Relaxed structures: Hf3Zn3N

In Hf3Zn3N, one Zn atom in 12 (6-fold site) was replaced by Fe or Ge. All runs used one cell of 28 atoms, in which the atoms and the lattice relaxed.

Fe substituting for Zn (6-fold site) in Hf3Zn3N (Fd-3m), 1 in 12, spin-polarized, relaxed in r2SCAN:
{"group": "R-3m", "cell": {"a": 8.408, "c": 20.804}, "sites": [["Fe", "3a", 0, 0, 0], ["Hf", "18h", 0.0791, 0.5395, 0.3529], ["Hf", "18h", 0.0845, 0.5423, 0.1039], ["N", "3b", 0, 0, 0.5], ["N", "9e", 0, 0.5, 0], ["Zn", "6c", 0, 0, 0.2078], ["Zn", "9d", 0, 0.5, 0.5], ["Zn", "18h", 0.1076, 0.2151, 0.0973]]}

Fe substituting for Zn (6-fold site) in Hf3Zn3N (Fd-3m), 1 in 12, spin-polarized, relaxed in PBEsol:
{"group": "R-3m", "cell": {"a": 8.329, "c": 20.672}, "sites": [["Fe", "3a", 0, 0, 0], ["Hf", "18h", 0.0757, 0.5379, 0.3534], ["Hf", "18h", 0.0834, 0.5417, 0.1041], ["N", "3b", 0, 0, 0.5], ["N", "9e", 0, 0.5, 0], ["Zn", "6c", 0, 0, 0.2079], ["Zn", "9d", 0, 0.5, 0.5], ["Zn", "18h", 0.1067, 0.2133, 0.0961]]}

Ge substituting for Zn (6-fold site) in Hf3Zn3N (Fd-3m), 1 in 12, relaxed in r2SCAN:
{"group": "R-3m", "cell": {"a": 8.449, "c": 20.75}, "sites": [["Ge", "3a", 0, 0, 0], ["Hf", "18h", 0.0861, 0.5431, 0.3532], ["Hf", "18h", 0.0865, 0.5433, 0.1036], ["N", "3b", 0, 0, 0.5], ["N", "9e", 0, 0.5, 0], ["Zn", "6c", 0, 0, 0.2076], ["Zn", "9d", 0, 0.5, 0.5], ["Zn", "18h", 0.1111, 0.2221, 0.1003]]}

Ge substituting for Zn (6-fold site) in Hf3Zn3N (Fd-3m), 1 in 12, relaxed in PBEsol:
{"group": "R-3m", "cell": {"a": 8.398, "c": 20.629}, "sites": [["Ge", "3a", 0, 0, 0], ["Hf", "18h", 0.0863, 0.5431, 0.3534], ["Hf", "18h", 0.0866, 0.5433, 0.1035], ["N", "3b", 0, 0, 0.5], ["N", "9e", 0, 0.5, 0], ["Zn", "6c", 0, 0, 0.2075], ["Zn", "9d", 0, 0.5, 0.5], ["Zn", "18h", 0.111, 0.2221, 0.1002]]}
